Sc3Ru2Fe (P4/mmm)

This crystal was modelled from Sc3Ru2Co (P4/mmm) by replacing Co by Fe.

How was it computed?
PBEsol: plane-wave DFT (our DFT code), gave the structure
HSE06: hybrid DFT (our DFT code), at the PBEsol geometry
MACE-MPA-0: machine-learned potential, relaxed for itself

Computing times, on virtual CPUs of a shared AMD EPYC server
Method | k-points | One run
PBEsol (our DFT code) | 11×11×4 | 38 s on 1 CPU
r2SCAN (VASP) | 11×11×4 | not given
HSE06 (our DFT code) | 10×10×4 | 94 s on 8 CPUs
HISS (our DFT code) | 10×10×4 | 1.8 min on 8 CPUs
MACE-MPA-0 | n/a | under 1 s on 1 CPU
PBEsol+DMFT (w2dynamics) | 12×12×4 | not given
One run is the wall time to compute the 6-atom cell from scratch, at fixed geometry with those k-points, plus any analysis of its bands, orbitals and charges, which differs between methods. DMFT's k-points and times are for primitive cells, which can have fewer atoms, and one run covers its bands and all the iterations of its loop.

A machine-learned potential finds that this structure, once disturbed, distorts and gains at least 14 meV per atom. HSE06 tends to make a metal's bands too wide and its moments too large, so a GGA is often nearer to measurement. The density of states is a broadened average over interpolated bands, and can be 20% or more from the value at the Fermi level itself. Bulk Sc3Ru2Fe (Sc3Ru2Fe) was computed with parallel spins. At its relaxed geometry under PBEsol, one antiparallel start ends within 15 meV per magnetic atom, so the true order is left open.

Where are the atoms?
The crystal is tetragonal (P4/mmm). Its primitive cell in extended XYZ format, in Å:
6
Lattice="3.1673 0 0 0 3.1673 0 0 0 9.3975" pbc="T T T"
Sc 0 0 0
Sc 0 0 3.134
Sc 0 0 6.263
Fe 1.584 1.584 4.699
Ru 1.584 1.584 1.615
Ru 1.584 1.584 7.783

What does the calculation predict?
Property | PBEsol | HSE06 | MACE-MPA-0
Formation energy (eV/atom) | −0.354 | n/a | −0.371
Spin moment per atom (μB) | 0.24 | 0.39 | n/a
Volume per atom (Å³) | 15.71 | n/a | 16.45
Bulk modulus (GPa) | n/a | n/a | 117
Density of states within 0.4 eV of E_F (states/eV per atom) | 0.99 | 0.35 | n/a

It has no band gap in PBEsol. It has none in HSE06 or HISS either. r2SCAN-L in the program VASP has no result, as it failed a test of convergence. Dynamical mean-field theory (PBEsol+DMFT in w2dynamics; U = 6.6 eV and J = 0.82 eV on Fe d; U = 4.7 eV and J = 0.62 eV on Ru d) describes the paramagnet at 600 K. Such results depend on U and J. The paramagnet is a metal whose quasiparticles are damped, so its mass enhancement is rough. It has a mass enhancement of 2.0 and unscreened d moments of up to 1.2 μB.

What is known of its stability?
At 0 K, MACE-MPA-0 finds no imaginary vibration in a supercell of 24 atoms.